Relaxed structures: TaWIr3Co3

In TaWIr3Co3, one Ir atom in 12 (site 1 of 2) was replaced by Mn, Ru or Pd. All runs used one cell of 32 atoms, in which the atoms and the lattice relaxed.

TaWIr3Co3 (Amm2), relaxed in r2SCAN:
{"group": "Amm2", "cell": {"a": 4.281, "b": 5.394, "c": 9.176}, "sites": [["Co", "2a", 0, 0, 0.8366], ["Co", "4e", 0.5, 0.2326, 0.9149], ["Ir", "2b", 0.5, 0, 0.1633], ["Ir", "4d", 0, 0.2489, 0.0788], ["Ta", "2a", 0, 0, 0.337], ["W", "2b", 0.5, 0, 0.6757]]}

TaWIr3Co3 (Amm2), relaxed in PBEsol:
{"group": "Amm2", "cell": {"a": 4.266, "b": 5.369, "c": 9.154}, "sites": [["Co", "2a", 0, 0, 0.8367], ["Co", "4e", 0.5, 0.2346, 0.9149], ["Ir", "2b", 0.5, 0, 0.163], ["Ir", "4d", 0, 0.2485, 0.0789], ["Ta", "2a", 0, 0, 0.3371], ["W", "2b", 0.5, 0, 0.6755]]}

Mn substituting for Ir (site 1 of 2) in TaWIr3Co3 (Amm2), 1 in 12, relaxed in r2SCAN:
32
Lattice="-4.2707 5.3778 -0.0113 4.2707 5.3778 -0.0113 0 0.0194 -9.1454" pbc="T T T"
Ir 0 1.353 -8.423
Ir 0 4.056 -8.45
Ir 0 6.733 -8.44
Ir 0 9.437 -8.432
Ir -2.136 5.395 -7.657
Ir 2.136 5.395 -7.657
W -2.132 2.707 -7.546
W 2.132 2.707 -7.546
Ta 0 5.388 -6.077
Co 0 8.088 -6.076
Ta 0 0.062 -6.008
Co 0 2.691 -6.042
Co -2.121 3.942 -5.353
Co 2.121 3.942 -5.353
Co -2.156 6.834 -5.353
Co 2.156 6.834 -5.353
Ir 0 4.027 -3.862
Ir 0 6.737 -3.872
Ir 0 9.436 -3.873
Mn 0 1.36 -3.835
Ir -2.114 2.672 -3.092
Ir 2.114 2.672 -3.092
W -2.177 5.413 -3.008
W 2.177 5.413 -3.008
Ta 0 2.648 -1.533
Co 0 5.374 -1.514
Ta 0 8.069 -1.513
Co 0 10.758 -1.518
Co -2.139 4.124 -0.796
Co 2.139 4.124 -0.796
Co -2.134 6.627 -0.794
Co 2.134 6.627 -0.794

Mn substituting for Ir (site 1 of 2) in TaWIr3Co3 (Amm2), 1 in 12, relaxed in PBEsol:
32
Lattice="-4.2564 5.3524 -0.0115 4.2564 5.3524 -0.0115 0 0.0196 -9.1235" pbc="T T T"
Ir 0 1.346 -8.402
Ir 0 4.038 -8.428
Ir 0 6.7 -8.419
Ir 0 9.394 -8.412
Ir -2.129 5.37 -7.642
Ir 2.129 5.37 -7.642
W -2.125 2.694 -7.528
W 2.125 2.694 -7.528
Ta 0 5.362 -6.063
Co 0 8.048 -6.06
Ta 0 0.061 -5.995
Co 0 2.68 -6.027
Co -2.117 3.936 -5.341
Co 2.117 3.936 -5.341
Co -2.147 6.793 -5.34
Co 2.147 6.793 -5.34
Ir 0 4.004 -3.853
Ir 0 6.706 -3.861
Ir 0 9.391 -3.86
Mn 0 1.356 -3.828
Ir -2.106 2.66 -3.09
Ir 2.106 2.66 -3.09
W -2.166 5.384 -2.999
W 2.166 5.384 -2.999
Ta 0 2.637 -1.529
Co 0 5.348 -1.509
Ta 0 8.031 -1.509
Co 0 10.707 -1.515
Co -2.132 4.094 -0.793
Co 2.132 4.094 -0.793
Co -2.127 6.606 -0.792
Co 2.127 6.606 -0.792

Ru substituting for Ir (site 1 of 2) in TaWIr3Co3 (Amm2), 1 in 12, relaxed in r2SCAN:
32
Lattice="-4.2793 5.3942 -0.0054 4.2793 5.3942 -0.0054 0 0.0093 -9.1643" pbc="T T T"
Ir 0 4.061 -8.453
Ir 0 1.35 -8.442
Ir 0 6.744 -8.448
Ir 0 9.455 -8.444
Ir -2.14 5.402 -7.671
Ir 2.14 5.402 -7.671
W -2.138 2.705 -7.558
W 2.138 2.705 -7.558
Ta 0 0.025 -6.056
Co 0 2.703 -6.077
Ta 0 5.397 -6.081
Co 0 8.101 -6.085
Co -2.136 3.953 -5.365
Co 2.136 3.953 -5.365
Co -2.138 6.848 -5.371
Co 2.138 6.848 -5.371
Ru 0 1.359 -3.856
Ir 0 4.044 -3.863
Ir 0 6.753 -3.868
Ir 0 9.439 -3.87
Ir -2.137 2.695 -3.087
Ir 2.137 2.695 -3.087
W -2.155 5.405 -2.988
W 2.155 5.405 -2.988
Ta 0 2.683 -1.51
Co 0 5.394 -1.505
Ta 0 8.092 -1.501
Co 0 10.784 -1.504
Co -2.142 4.14 -0.786
Co 2.142 4.14 -0.786
Co -2.14 6.646 -0.789
Co 2.14 6.646 -0.789

Ru substituting for Ir (site 1 of 2) in TaWIr3Co3 (Amm2), 1 in 12, relaxed in PBEsol:
32
Lattice="-4.265 5.3684 -0.0054 4.265 5.3684 -0.0054 0 0.0092 -9.1433" pbc="T T T"
Ir 0 1.341 -8.422
Ir 0 4.043 -8.433
Ir 0 6.71 -8.428
Ir 0 9.411 -8.425
Ir -2.133 5.377 -7.657
Ir 2.133 5.377 -7.657
W -2.131 2.693 -7.542
W 2.131 2.693 -7.542
Co 0 2.691 -6.062
Ta 0 5.371 -6.067
Co 0 8.062 -6.069
Ta 0 0.024 -6.043
Co -2.129 3.945 -5.352
Co 2.129 3.945 -5.352
Co -2.13 6.805 -5.358
Co 2.13 6.805 -5.358
Ir 0 4.022 -3.853
Ir 0 6.722 -3.858
Ir 0 9.393 -3.859
Ru 0 1.354 -3.847
Ir -2.129 2.683 -3.083
Ir 2.129 2.683 -3.083
W -2.147 5.378 -2.981
W 2.147 5.378 -2.981
Ta 0 2.671 -1.506
Co 0 5.368 -1.5
Ta 0 8.053 -1.498
Co 0 10.732 -1.5
Co -2.134 4.109 -0.784
Co 2.134 4.109 -0.784
Co -2.133 6.626 -0.786
Co 2.133 6.626 -0.786

Pd substituting for Ir (site 1 of 2) in TaWIr3Co3 (Amm2), 1 in 12, spin-polarized, relaxed in r2SCAN (doubtful: the cells may be in different spin or electronic states, so their differences needn't come from the stated change):
32
Lattice="-4.3167 5.4013 -0.0009 4.3167 5.4013 -0.0009 0 0.0015 -9.222" pbc="T T T"
Ir 0 1.346 -8.487
Ir 0 4.064 -8.488
Ir 0 6.747 -8.485
Ir 0 9.464 -8.485
Ir -2.16 5.404 -7.711
Ir 2.16 5.404 -7.711
W -2.158 2.706 -7.626
W 2.158 2.706 -7.626
Co 0 2.695 -6.143
Ta 0 5.401 -6.116
Co 0 8.103 -6.139
Ta 0 10.79 -6.129
Co -2.158 3.998 -5.38
Co 2.158 3.998 -5.38
Co -2.154 6.822 -5.398
Co 2.154 6.822 -5.398
Pd 0 1.353 -3.879
Ir 0 4.04 -3.876
Ir 0 6.755 -3.872
Ir 0 9.455 -3.876
Ir -2.152 8.097 -3.096
Ir 2.152 8.097 -3.096
W -2.126 5.385 -3.002
W 2.126 5.385 -3.002
Ta 0 2.717 -1.492
Co 0 5.4 -1.527
Ta 0 8.104 -1.5
Co 0 10.8 -1.532
Co -2.157 4.119 -0.78
Co 2.157 4.119 -0.78
Co -2.161 6.687 -0.785
Co 2.161 6.687 -0.785

Pd substituting for Ir (site 1 of 2) in TaWIr3Co3 (Amm2), 1 in 12, spin-polarized, relaxed in PBEsol:
32
Lattice="-4.2717 5.3627 0.0019 4.2717 5.3627 0.0019 0 -0.0032 -9.163" pbc="T T T"
Ir 0 1.332 -8.441
Ir 0 4.028 -8.438
Ir 0 6.694 -8.439
Ir 0 9.391 -8.434
Ir -2.136 5.361 -7.667
Ir 2.136 5.361 -7.667
W -2.135 2.679 -7.549
W 2.135 2.679 -7.549
Ta 0 -0.003 -6.085
Co 0 2.692 -6.09
Ta 0 5.364 -6.076
Co 0 8.048 -6.087
Co -2.132 3.945 -5.351
Co 2.132 3.945 -5.351
Co -2.125 6.78 -5.364
Co 2.125 6.78 -5.364
Pd 0 1.34 -3.858
Ir 0 4.009 -3.855
Ir 0 6.704 -3.855
Ir 0 9.379 -3.861
Ir -2.129 8.041 -3.088
Ir 2.129 8.041 -3.088
W -2.114 5.35 -2.954
W 2.114 5.35 -2.954
Ta 0 2.692 -1.492
Co 0 5.359 -1.491
Ta 0 8.049 -1.494
Co 0 10.716 -1.485
Co -2.136 4.102 -0.778
Co 2.136 4.102 -0.778
Co -2.142 6.622 -0.782
Co 2.142 6.622 -0.782
